Relaxed structures: TlZnCl3

One point defect at a time was put into TlZnCl3: Cl vacancy (site 2 of 3); Cl vacancy (site 3 of 3). The perfect cell has 30 atoms. Its lattice was held, and the atoms relaxed.

TlZnCl3 (Cc), relaxed in HSE06:
{"group": "Cc", "cell": {"a": 8.545, "b": 10.888, "c": 7.146, "beta": 107.05}, "sites": [["Cl", "4a", 0.0918, 0.4694, 0.3043], ["Cl", "4a", 0.2033, 0.0686, 0.4243], ["Cl", "4a", 0.3623, 0.2489, 0.0382], ["Tl", "4a", 0.0043, 0.1735, 0.0034], ["Zn", "4a", 0.4259, 0.0521, 0.0079]]}

A neutral Cl vacancy (site 2 of 3) in TlZnCl3 (Cc), 30-atom cell, spin-polarized, relaxed in HSE06:
29
Lattice="6.3995 0 6.8788 0 -10.888 0 6.4172 5.444 -6.7849" pbc="T T T"
Cl 6.586 -0.412 -4.767
Cl 7.37 -4.557 -3.905
Zn 4.767 -0.585 -3.336
Zn 9.078 4.969 -3.312
Tl 9.49 -1.937 -3.232
Cl 4.178 -2.732 -2.958
Cl 8.299 2.89 -3.033
Tl 5.709 -6.562 -2.141
Cl 5.554 0.412 -1.36
Cl 9.778 -5.008 -1.29
Cl 1.958 -0.614 -0.552
Cl 10.465 -0.866 -0.409
Zn 7.641 -5.047 -0.176
Zn 3.715 0.676 0.013
Zn 12.207 0.484 0.067
Tl 8.783 1.876 0.145
Cl 7.004 -2.908 0.226
Cl 11.665 2.63 0.164
Cl 3.239 -8.058 0.3
Tl 3.936 -3.215 0.308
Cl 8.425 -5.987 1.88
Cl 4.459 -0.387 2.017
Cl 4.936 -4.89 2.827
Cl 9.344 0.569 2.912
Zn 6.701 -6.164 3.399
Tl 7.604 -1.98 3.432
Cl 6.102 -8.301 3.685
Cl 7.584 -5.279 5.397
Tl 6.436 -8.952 6.817

A neutral Cl vacancy (site 2 of 3) in TlZnCl3 (Cc), 30-atom cell, spin-polarized, relaxed in PBEsol:
29
Lattice="6.3083 0 6.7817 0 -10.0944 0 6.2271 5.0472 -6.5963" pbc="T T T"
Cl 6.448 -0.414 -4.625
Cl 7.175 -4.212 -3.796
Zn 4.63 -0.554 -3.228
Zn 8.858 4.515 -3.219
Tl 9.212 -1.757 -3.03
Cl 8.049 2.464 -2.967
Cl 4.062 -2.688 -2.877
Tl 5.562 -6.197 -2.025
Cl 5.482 0.48 -1.322
Cl 9.582 -4.671 -1.231
Cl 1.941 -0.645 -0.546
Cl 10.195 -0.865 -0.242
Tl 0.088 -8.229 -0.076
Zn 7.473 -4.734 -0.138
Cl 6.797 -2.61 0.139
Zn 3.663 0.638 0.058
Zn 11.904 0.513 0.191
Tl 8.524 1.85 0.217
Tl 3.797 -3.155 0.26
Cl 11.356 2.632 0.284
Cl 3.217 -7.314 0.383
Cl 8.331 -5.422 1.967
Cl 4.432 -0.479 1.971
Cl 4.878 -4.315 2.955
Cl 9.158 0.636 2.951
Tl 7.446 -1.938 3.324
Zn 6.575 -5.686 3.397
Cl 5.943 -7.795 3.588
Cl 7.485 -4.885 5.392

A neutral Cl vacancy (site 2 of 3) in TlZnCl3 (Cc), 30-atom cell, spin-polarized, relaxed in r2SCAN:
29
Lattice="6.5112 0 6.9266 0 -10.0489 0 6.2486 5.0244 -6.5709" pbc="T T T"
Cl 6.508 -0.391 -4.61
Cl 7.317 -4.174 -3.733
Zn 4.686 -0.524 -3.194
Zn 8.976 4.466 -3.153
Cl 4.093 -2.665 -2.91
Tl 9.246 -1.669 -2.859
Cl 8.152 2.415 -2.928
Tl 5.561 -6.187 -1.997
Cl 5.57 0.473 -1.268
Cl 9.685 -4.691 -1.141
Cl 2.042 -0.658 -0.491
Zn 7.55 -4.725 -0.063
Cl 10.421 -0.888 -0.036
Zn 3.749 0.657 0.132
Cl 6.915 -2.578 0.152
Tl 12.7 -3.322 0.317
Tl 3.86 -3.235 0.349
Zn 12.142 0.517 0.35
Tl 8.671 1.801 0.358
Cl 11.564 2.641 0.383
Cl 3.334 -7.243 0.478
Cl 8.462 -5.377 2.05
Cl 4.546 -0.497 2.025
Cl 5.066 -4.239 3.108
Cl 9.462 0.766 3.167
Zn 6.732 -5.675 3.524
Tl 7.627 -1.859 3.461
Cl 6.065 -7.777 3.698
Cl 7.694 -4.883 5.507

A neutral Cl vacancy (site 3 of 3) in TlZnCl3 (Cc), 30-atom cell, spin-polarized, relaxed in HSE06:
29
Lattice="6.3995 0 6.8788 0 -10.888 0 6.4172 5.444 -6.7849" pbc="T T T"
Tl 6.459 -3.605 -6.663
Cl 6.508 -0.073 -4.669
Cl 7.139 -4.699 -3.769
Tl 5.386 3.506 -3.468
Cl 4.08 -2.647 -3.292
Zn 4.694 -0.492 -3.263
Zn 8.814 -5.96 -2.874
Cl 8.365 2.717 -2.913
Cl 5.401 0.1 -1.076
Cl 5.998 -6.333 -0.52
Cl 1.867 -0.846 -0.353
Cl 10.486 -0.735 -0.419
Zn 7.952 -5.167 -0.327
Tl 4.56 -3.555 -0.145
Cl 7.578 -2.967 -0.075
Zn 12.186 0.649 0.055
Tl 8.488 1.812 0.18
Cl 11.473 2.774 0.152
Cl 2.94 -8.259 0.345
Zn 3.561 0.471 0.334
Cl 8.69 -5.92 1.872
Cl 4.258 -0.166 2.492
Cl 5.208 -4.601 2.819
Cl 9.362 0.853 3.135
Tl 3.276 -7.104 3.439
Zn 6.909 -5.973 3.369
Tl 7.529 -1.837 3.583
Cl 6.202 -8.068 3.721
Cl 7.624 -5.042 5.448

A neutral Cl vacancy (site 3 of 3) in TlZnCl3 (Cc), 30-atom cell, spin-polarized, relaxed in PBEsol:
29
Lattice="6.3083 0 6.7817 0 -10.0944 0 6.2271 5.0472 -6.5963" pbc="T T T"
Tl 6.2 -3.316 -6.436
Cl 6.378 -0.06 -4.568
Cl 7.054 -4.222 -3.557
Tl 5.287 3.232 -3.388
Cl 3.951 -2.613 -3.254
Tl 9.377 -1.579 -3.169
Zn 4.571 -0.484 -3.194
Cl 8.18 2.356 -2.772
Zn 8.667 4.54 -2.688
Cl 5.3 0.118 -1.05
Cl 5.882 -5.967 -0.442
Zn 7.808 -4.783 -0.275
Cl 1.807 -0.872 -0.322
Cl 10.276 -0.774 -0.291
Tl 4.428 -3.229 -0.11
Cl 7.397 -2.613 0.034
Zn 11.922 0.669 0.104
Cl 11.143 2.748 0.166
Zn 3.467 0.465 0.341
Tl 8.235 1.646 0.269
Cl 2.833 -7.498 0.36
Cl 8.553 -5.529 1.889
Cl 4.236 -0.239 2.423
Cl 5.095 -4.2 2.808
Cl 9.19 0.9 3.168
Zn 6.774 -5.575 3.342
Tl 7.345 -1.728 3.512
Cl 6.054 -7.634 3.74
Cl 7.544 -4.599 5.348

A neutral Cl vacancy (site 3 of 3) in TlZnCl3 (Cc), 30-atom cell, spin-polarized, relaxed in r2SCAN:
29
Lattice="6.5112 0 6.9266 0 -10.0489 0 6.2486 5.0244 -6.5709" pbc="T T T"
Tl 6.182 -3.317 -6.365
Cl 6.413 -0.058 -4.573
Cl 7.194 -4.182 -3.459
Tl 5.325 3.256 -3.293
Cl 3.971 -2.621 -3.243
Zn 4.607 -0.495 -3.182
Tl 9.452 -1.522 -3.045
Cl 8.286 2.32 -2.69
Zn 8.808 4.503 -2.601
Cl 5.361 0.146 -1.045
Cl 6.049 -5.971 -0.302
Cl 1.883 -0.902 -0.256
Zn 7.962 -4.736 -0.169
Cl 10.496 -0.8 -0.137
Tl 4.458 -3.25 0.004
Cl 7.49 -2.566 0.11
Zn 12.133 0.674 0.24
Cl 11.339 2.751 0.257
Cl 2.868 -7.439 0.382
Zn 3.529 0.484 0.374
Tl 8.325 1.571 0.419
Cl 8.737 -5.471 1.993
Cl 4.339 -0.263 2.441
Cl 5.275 -4.148 2.949
Cl 9.442 0.925 3.335
Zn 6.945 -5.568 3.444
Tl 7.481 -1.682 3.693
Cl 6.201 -7.631 3.792
Cl 7.746 -4.62 5.466
